Relaxed structures: PbO

The amount of Al in a sheet of PbO was varied, by putting it in place of one Pb atom in cells of 32, 16 and 8 atoms. In each cell the atoms and the in-plane lattice relaxed.

A sheet of PbO, relaxed in PBE+D3(BJ) (CP2K):
8
Lattice="4.8144 0 0 0 5.596 0 0 0 15.7346" pbc="T T F"
Pb 3.611 0.075 6.505
Pb 1.204 2.723 6.505
O 1.204 0.486 7.04
O 3.611 2.312 7.04
O 1.204 3.284 8.694
O 3.611 5.11 8.694
Pb 3.611 2.873 9.229
Pb 1.204 5.521 9.229

Al substituting for Pb in a sheet of PbO, 6.25% Al, relaxed in r2SCAN (VASP):
32
Lattice="9.4061 5.6218 0 -9.4061 5.6218 0 0 0 15.7346" pbc="T T F"
Pb -0.94 5.747 6.251
Pb 7.995 5.747 6.251
Pb 3.527 5.817 6.315
Pb 1.486 2.531 6.506
Pb -3.732 3.048 6.484
Pb -3.837 8.153 6.506
Pb 1.38 8.67 6.484
O 1.158 6.298 6.915
O 5.897 6.298 6.915
O -0.735 2.072 7.038
O -1.617 7.694 7.038
O -7.554 5.701 7.052
O -4.203 5.701 7.052
O 3.527 8.163 7.127
Al -5.879 5.902 7.618
O -5.879 7.677 7.666
O -1.16 4.976 8.326
O 8.215 4.976 8.326
O 3.527 5.336 8.536
O 1.29 3.455 8.588
O 5.764 3.455 8.588
O -3.499 3.247 8.698
O 1.147 8.869 8.698
Pb -0.974 2.848 9.087
Pb 1.159 5.687 9.062
Pb 5.896 5.687 9.062
Pb -1.378 8.47 9.087
O -5.879 5.11 9.194
Pb -8.433 5.412 9.191
Pb -3.325 5.412 9.191
Pb 3.527 8.487 9.382
Pb 3.527 3.253 9.515

Al substituting for Pb in a sheet of PbO, 6.25% Al, relaxed in PBEsol (Quantum ESPRESSO):
32
Lattice="9.4051 5.5056 0 -9.4051 5.5056 0 0 0 15.7346" pbc="T T F"
Pb -0.95 5.596 6.278
Pb 8.004 5.596 6.278
Pb 3.527 5.693 6.336
Pb 1.466 2.504 6.512
Pb -3.698 2.997 6.482
Pb -3.817 8.01 6.512
Pb 1.346 8.502 6.482
O 1.158 6.133 6.902
O 5.896 6.133 6.902
O -0.777 2.081 6.989
O -7.577 5.589 7.041
O -4.18 5.589 7.041
O -1.574 7.587 6.989
O 3.527 8.002 7.067
Al -5.878 5.771 7.59
O -5.878 7.556 7.614
O -1.167 4.908 8.384
O 8.22 4.908 8.384
O 1.275 3.349 8.621
O 3.527 5.246 8.553
O -3.626 8.855 8.621
O -3.498 3.15 8.706
O 1.146 8.655 8.706
Pb -0.992 2.756 9.079
Pb 1.148 5.583 9.07
Pb 5.905 5.583 9.07
Pb -1.359 8.262 9.079
O -5.878 5.024 9.199
Pb -8.408 5.316 9.209
Pb -3.348 5.316 9.209
Pb 3.527 8.266 9.337
Pb 3.527 3.169 9.51

Al substituting for Pb in a sheet of PbO, 6.25% Al, relaxed in PBE+D3(BJ) (CP2K):
32
Lattice="9.5952 5.5468 0 -9.5952 5.5468 0 0 0 15.7346" pbc="T T F"
Pb -0.974 5.656 6.262
Pb 3.598 5.716 6.309
Pb 8.17 5.656 6.262
Pb 1.514 2.524 6.493
Pb -3.804 3.03 6.467
Pb -3.913 8.07 6.493
Pb 1.405 8.577 6.467
O -0.795 2.154 6.925
O 1.179 6.156 6.869
O 6.018 6.156 6.869
O -1.604 7.701 6.925
O -7.685 5.584 7.043
O -4.309 5.584 7.043
O 3.598 8.077 7.075
Al -5.997 5.807 7.609
O -5.997 7.596 7.601
O -1.209 4.991 8.413
O 8.406 4.991 8.413
O 1.301 3.351 8.643
O 3.598 5.305 8.581
O -3.7 8.898 8.643
O -3.568 3.138 8.735
O 1.169 8.684 8.735
Pb -1.013 2.787 9.059
Pb 1.175 5.626 9.071
Pb 6.021 5.626 9.071
Pb -1.386 8.334 9.059
O -5.997 5.096 9.243
Pb -8.555 5.337 9.243
Pb -3.439 5.337 9.243
Pb 3.598 8.326 9.365
Pb 3.598 3.177 9.523

Al substituting for Pb in a sheet of PbO, 25% Al, spin-polarized, relaxed in r2SCAN (VASP):
8
Lattice="5.1507 0.0509 0 0.0703 5.5303 0 0 0 15.7346" pbc="T T F"
Pb 1.057 2.644 6.418
Al 3.541 0.377 6.951
O 1.791 0.571 7.111
O 4.21 1.997 7.228
O 4.179 4.96 8.344
O 1.557 3.314 8.519
Pb 1.1 5.424 9.084
Pb 3.666 2.935 9.172

Al substituting for Pb in a sheet of PbO, 25% Al, spin-polarized, relaxed in PBEsol (Quantum ESPRESSO):
8
Lattice="5.0065 0.0488 0 0.0676 5.3793 0 0 0 15.7346" pbc="T T F"
Pb 1.084 2.634 6.414
Al 3.458 0.33 6.938
O 1.684 0.467 7.027
O 4.03 2.009 7.125
O 4.011 4.908 8.464
O 1.467 3.156 8.585
Pb 1.144 5.31 9.102
Pb 3.629 2.799 9.172

Al substituting for Pb in a sheet of PbO, 25% Al, spin-polarized, relaxed in WC (SIESTA):
8
Lattice="4.9103 0.0273 0 0.047 4.9859 0 0 0 15.7346" pbc="T T F"
Pb 1.146 2.633 6.34
O 1.623 0.094 6.947
Al 3.436 0.266 6.896
O 3.725 2.057 6.957
O 3.879 4.798 8.627
O 1.244 2.63 8.659
Pb 3.709 2.499 9.201
Pb 1.275 4.984 9.199
